Crystal record: Cs3Rb3B2Sb4 (C2)

This crystal was derived from Cs3Rb3B2As4 (C2; itself made from Rb3BAs2 by substitution) by replacing As by Sb.

How was it computed?
We optimised the atoms and lattice with plane-wave PBEsol in our DFT code, keeping the symmetry. We then ran the hybrid PBE0@PBE (GPAW) on the result. For comparison we relaxed it with the machine-learned potential PET-OMAD-S.

Computing times, on virtual CPUs of a shared Intel Xeon (Granite Rapids) server
Method | k-points | One run
PBEsol (our DFT code) | 4×4×3 | 3.2 min on 1 CPU
r2SCAN+D4 (our DFT code) | 4×4×3 | 2.6 min on 1 CPU
PBE0@PBE (GPAW) | 2×2×2 | not given
PET-OMAD-S | n/a | under 1 s on 1 CPU
One run is the wall time to compute the 12-atom cell from scratch, at fixed geometry with those k-points, plus any analysis of its bands, orbitals and charges, which differs between methods.

The PBE0@PBE k-mesh misses a band edge, which was reached by a step of 0.37 eV along the PBEsol bands. In PBEsol, the conduction edge lies off the points of symmetry and was only roughly located, which at times puts the electron mass 10% or more off.

Where are the atoms?
The crystal is monoclinic (C2). Its primitive cell in extended XYZ format, in Å:
12
Lattice="5.1865 -5.0285 -0.0874 5.1865 5.0285 -0.0874 -3.7344 0 9.6282" pbc="T T T"
B 3.319 2.918 4.727
B 5.187 -2.865 -0.087
Sb 5.133 2.863 3.713
Sb 1.506 2.863 5.74
Sb 3.182 -2.844 8.389
Sb 3.457 -2.844 1.064
Rb 3.319 -3.641 4.727
Rb 0.201 -0.618 7.366
Rb 6.437 -0.618 2.087
Cs 5.187 3.601 -0.087
Cs 4.509 0.593 6.928
Cs 2.129 0.593 2.525

What does the calculation predict?
Property | Method and value
Band gap (eV) | PBEsol gives 1.29, PBE0@PBE gives 2.55
Formation energy (eV/atom) | PBEsol gives −0.177, PET-OMAD-S gives −0.184
Volume per atom (Å³) | PBEsol gives 41.58, PET-OMAD-S gives 41.54
Mean static permittivity | PBEsol gives 9.8
Bulk modulus (GPa) | PBEsol gives 13, PET-OMAD-S gives 12
Harmonic-mean electron mass (m_e) | PBEsol gives 0.597

In PBEsol the gap is nearly direct; the valence edge is mainly Sb p; the conduction edge is mainly B p and Rb s.

What is known of its stability?
At 0 K, PBEsol finds no imaginary vibration at the zone centre.